Relaxed structures: Fe3Ga

In Fe3Ga, every Ga atom was replaced by Si, Ge or Sn. Each began in the structure of Fe3Ga, and the atoms and the lattice relaxed within its symmetry.

Fe3Sn (Pm-3m), spin-polarized, relaxed in PBEsol (GPAW):
{"group": "Pm-3m", "cell": {"a": 3.749}, "sites": [["Fe", "3c", 0, 0.5, 0.5], ["Sn", "1a", 0, 0, 0]]}

Fe3Sn (Pm-3m), held on the lattice of Fe3Ga, spin-polarized, relaxed in PBEsol (GPAW):
{"group": "Pm-3m", "cell": {"a": 3.618}, "sites": [["Fe", "3c", 0, 0.5, 0.5], ["Sn", "1a", 0, 0, 0]]}
